Relaxed structures: In3Ga5Se4S4

In In3Ga5Se4S4, one S atom in 8 (site 2 of 4) was replaced by P, As or Sb. All runs used one cell of 32 atoms, in which the atoms and the lattice relaxed.

In3Ga5Se4S4 (P1), relaxed in rVV10:
32
Lattice="-0.0028 7.7067 0.0002 -1.2788 3.854 6.5761 16.3879 -1.9326 -0.1134" pbc="T T T"
Ga 1.446 0 0.239
Ga 1.444 3.853 0.239
Se 13.675 -0.012 0.6
Se 13.674 3.842 0.6
Se 10.485 1.928 0.826
Se 10.483 5.781 0.826
Se 2.321 1.925 1.605
Se 2.32 5.778 1.605
In 6.221 1.927 2.444
In 6.22 5.781 2.444
Ga 14.56 -0.009 2.917
Ga 14.559 3.845 2.917
In 8.948 1.926 3.002
In 8.947 5.78 3.002
S 4.864 3.855 3.435
S 4.862 7.708 3.435
Ga 0.635 5.779 3.548
Ga 0.634 9.632 3.548
Se 13.176 1.916 3.724
Se 13.175 5.769 3.724
S 9.848 3.854 4.405
S 9.847 7.707 4.405
S 1.456 3.851 4.798
S 1.455 7.704 4.798
Ga 5.716 3.853 5.664
Ga 5.714 7.706 5.664
Ga 8.201 3.854 6.132
Ga 8.2 7.707 6.132
In 13.967 5.772 6.266
In 13.966 9.625 6.266
S 4.488 5.78 6.481
S 4.487 9.634 6.481

P substituting for S (site 2 of 4) in In3Ga5Se4S4 (P1), 1 in 8, spin-polarized, relaxed in rVV10:
32
Lattice="0.0143 7.7444 0.0038 -1.2596 3.873 6.6194 16.0955 -1.9057 -0.1449" pbc="T T T"
Ga 1.462 -0.002 0.229
Ga 1.468 3.865 0.233
Se 13.412 0.027 0.587
Se 13.418 3.903 0.587
Se 10.326 1.954 0.808
Se 10.326 5.825 0.826
Se 2.327 1.928 1.602
Se 2.325 5.8 1.599
In 6.091 5.829 2.346
In 6.103 1.958 2.443
Ga 14.285 0.029 2.91
Ga 14.287 3.901 2.911
In 8.828 1.954 3.016
In 8.797 5.825 3.031
S 4.815 3.913 3.447
S 4.823 7.751 3.45
Ga 0.664 5.801 3.564
Ga 0.674 9.675 3.569
Se 12.919 1.965 3.732
Se 12.929 5.839 3.735
S 9.715 3.886 4.426
S 9.719 7.76 4.427
S 1.471 3.862 4.818
S 1.474 7.735 4.818
Ga 5.521 3.823 5.729
Ga 5.526 7.838 5.731
Ga 8.046 3.888 6.156
Ga 8.052 7.769 6.159
In 13.709 5.837 6.283
In 13.719 9.71 6.283
S 4.426 5.833 6.522
P 4.26 9.706 6.498

P substituting for S (site 2 of 4) in In3Ga5Se4S4 (P1), 1 in 8, spin-polarized, relaxed in r2SCAN+D3(BJ):
32
Lattice="0.0098 7.5805 0.0018 -1.2413 3.7902 6.4794 16.1173 -1.8749 -0.0875" pbc="T T T"
Ga 1.439 -0.004 0.23
Ga 1.442 3.784 0.232
Se 13.485 0.016 0.621
Se 13.49 3.809 0.622
Se 10.274 1.909 0.824
Se 10.269 5.698 0.834
Se 2.282 1.888 1.571
Se 2.284 5.678 1.566
In 6.118 1.911 2.422
In 6.109 5.702 2.363
Ga 14.348 0.017 2.892
Ga 14.352 3.805 2.893
In 8.793 1.909 2.981
In 8.783 5.699 2.995
S 4.84 3.821 3.406
S 4.844 7.585 3.407
Ga 0.65 1.89 3.485
Ga 0.657 5.677 3.484
Se 13.015 1.912 3.699
Se 13.024 5.702 3.701
S 9.689 3.799 4.358
S 9.694 7.595 4.36
S 1.442 3.78 4.715
S 1.442 7.573 4.715
Ga 5.587 3.761 5.622
Ga 5.589 7.642 5.623
Ga 8.059 3.804 6.05
Ga 8.063 7.596 6.051
In 13.775 5.701 6.203
In 13.782 9.492 6.202
S 4.485 5.703 6.406
P 4.396 9.494 6.404

As substituting for S (site 2 of 4) in In3Ga5Se4S4 (P1), 1 in 8, spin-polarized, relaxed in rVV10:
32
Lattice="0.0146 7.7725 0.0043 -1.2687 3.8875 6.6349 16.1161 -1.9122 -0.1647" pbc="T T T"
Ga 1.453 0.002 0.237
Ga 1.459 3.88 0.24
Se 13.429 0.03 0.573
Se 13.436 3.921 0.573
Se 10.347 1.959 0.801
Se 10.341 5.844 0.814
Se 2.32 1.938 1.61
Se 2.308 5.824 1.609
In 6.118 1.962 2.439
In 6.112 5.848 2.357
Ga 14.295 0.033 2.901
Ga 14.294 3.919 2.903
In 8.845 1.959 3.012
In 8.82 5.843 3.03
S 4.836 3.927 3.441
S 4.845 7.775 3.445
Ga 0.65 5.825 3.58
Ga 0.664 9.713 3.582
Se 12.933 1.974 3.724
Se 12.942 5.865 3.727
S 9.734 3.895 4.423
S 9.737 7.788 4.424
S 1.452 3.88 4.834
S 1.456 7.766 4.835
Ga 5.544 3.863 5.72
Ga 5.549 7.836 5.724
Ga 8.067 3.903 6.157
Ga 8.073 7.793 6.161
In 13.711 5.862 6.282
In 13.721 9.75 6.282
S 4.446 5.851 6.525
As 4.155 9.74 6.474

As substituting for S (site 2 of 4) in In3Ga5Se4S4 (P1), 1 in 8, spin-polarized, relaxed in r2SCAN+D3(BJ):
32
Lattice="0.0104 7.6035 0.0022 -1.2487 3.8018 6.4928 16.1298 -1.8793 -0.1043" pbc="T T T"
Ga 1.433 -0.001 0.24
Ga 1.436 3.797 0.242
Se 13.495 0.019 0.614
Se 13.502 3.824 0.615
Se 10.289 1.914 0.811
Se 10.279 5.714 0.817
Se 2.274 1.896 1.582
Se 2.27 5.697 1.579
In 6.128 1.916 2.412
In 6.129 5.717 2.375
Ga 14.353 0.021 2.889
Ga 14.354 3.821 2.891
In 8.805 1.913 2.972
In 8.805 5.714 2.99
S 4.856 3.833 3.396
S 4.861 7.606 3.397
Ga 0.646 5.697 3.503
Ga 0.652 9.501 3.503
Se 13.022 1.921 3.697
Se 13.031 5.724 3.699
S 9.703 3.806 4.352
S 9.707 7.62 4.353
S 1.427 3.794 4.733
S 1.428 7.598 4.733
Ga 5.603 3.794 5.609
Ga 5.606 7.64 5.61
Ga 8.072 3.817 6.045
Ga 8.076 7.615 6.046
In 13.773 5.722 6.206
In 13.781 9.526 6.205
S 4.498 5.719 6.402
As 4.298 9.522 6.384

Sb substituting for S (site 2 of 4) in In3Ga5Se4S4 (P1), 1 in 8, relaxed in rVV10:
32
Lattice="0.0098 7.8235 0.0067 -1.2824 3.9158 6.6618 16.2057 -1.935 -0.1767" pbc="T T T"
Ga 1.421 0.006 0.263
Ga 1.424 3.903 0.267
Se 13.494 0.022 0.583
Se 13.499 3.937 0.584
Se 10.421 1.967 0.782
Se 10.404 5.878 0.792
Se 2.296 1.951 1.635
Se 2.266 5.862 1.64
In 6.189 1.968 2.428
In 6.198 5.874 2.399
Ga 14.35 0.027 2.918
Ga 14.34 3.943 2.924
In 8.921 1.966 3.006
In 8.91 5.87 3.038
S 4.9 3.942 3.422
S 4.918 7.814 3.432
Ga 0.605 5.87 3.615
Ga 0.625 9.78 3.613
Se 12.996 1.98 3.745
Se 12.997 5.902 3.751
S 9.821 3.904 4.421
S 9.812 7.838 4.421
S 1.397 3.912 4.869
S 1.401 7.82 4.875
Ga 5.628 3.932 5.695
Ga 5.628 7.841 5.706
Ga 8.144 3.931 6.153
Ga 8.146 7.841 6.162
In 13.75 5.895 6.316
In 13.759 9.809 6.317
Sb 4.029 9.803 6.45
S 4.523 5.886 6.524

Sb substituting for S (site 2 of 4) in In3Ga5Se4S4 (P1), 1 in 8, relaxed in r2SCAN+D3(BJ):
32
Lattice="0.0046 7.6558 0.0048 -1.2574 3.8312 6.5202 16.1762 -1.9043 -0.1112" pbc="T T T"
Ga 1.405 0.004 0.263
Ga 1.405 3.823 0.268
Se 13.519 0.013 0.635
Se 13.524 3.842 0.635
Se 10.333 1.92 0.789
Se 10.321 5.748 0.801
Se 2.251 1.912 1.604
Se 2.224 5.74 1.608
In 6.185 1.917 2.399
In 6.206 5.738 2.408
Ga 14.37 0.015 2.915
Ga 14.357 3.846 2.92
In 8.865 1.919 2.971
In 8.874 5.738 3.007
S 4.913 3.844 3.378
S 4.929 7.64 3.385
Ga 0.601 5.745 3.537
Ga 0.619 9.572 3.535
Se 13.047 1.927 3.728
Se 13.047 5.762 3.732
S 9.772 3.812 4.356
S 9.759 7.669 4.356
S 1.376 3.83 4.765
S 1.377 7.655 4.77
Ga 5.663 3.845 5.59
Ga 5.659 7.662 5.601
Ga 8.126 3.838 6.044
Ga 8.124 7.669 6.053
In 13.777 5.757 6.249
In 13.781 9.589 6.25
S 4.574 5.751 6.403
Sb 4.113 9.585 6.359
